Tetragonal Ti4Ag3AuGa8 from first principles

Ti4Ag3AuGa8 was modelled from TiAuZn2 (P4/mmm) by replacing 75% of the Au by Ag in an ordered pattern, then replacing Zn by Ga.

Structure relaxed by PBEsol in the program VASP. Relaxed separately: the machine-learned potential MACE-MPA-0.

Computing times, on virtual CPUs of a shared Intel Xeon server
Method | k-points | One run
PBEsol (VASP) | 6×6×6 | 2.4 min on 6 CPUs
MACE-MPA-0 | n/a | under 1 s on 1 CPU
One run is the wall time to compute the 16-atom cell from scratch, at fixed geometry with those k-points, plus any analysis of its bands, orbitals and charges, which differs between methods.

The density of states is a broadened average over interpolated bands, and can be 20% or more from the value at the Fermi level itself.

Property | Method and value
Formation energy (eV/atom) | PBEsol gives −0.364, MACE-MPA-0 gives −0.312
Volume per atom (Å³) | PBEsol gives 15.57, MACE-MPA-0 gives 16.15
Bulk modulus (GPa) | MACE-MPA-0 gives 107
Density of states within 0.4 eV of E_F (states/eV per atom) | PBEsol gives 0.45

It has no band gap in PBEsol, and the states at the Fermi level are mainly Ti d.

At 0 K, MACE-MPA-0 finds no imaginary vibration at the zone centre.

Tetragonal, I4/mmm (No. 139), with a = 8.102 Å, c = 7.592 Å
Ti 8h (0.251, 0.251, 0)
Ga 16n (0, 0.250, 0.249)
Ag 4c (0, 1/2, 0), 2a (0, 0, 0)
Au 2b (0, 0, 1/2)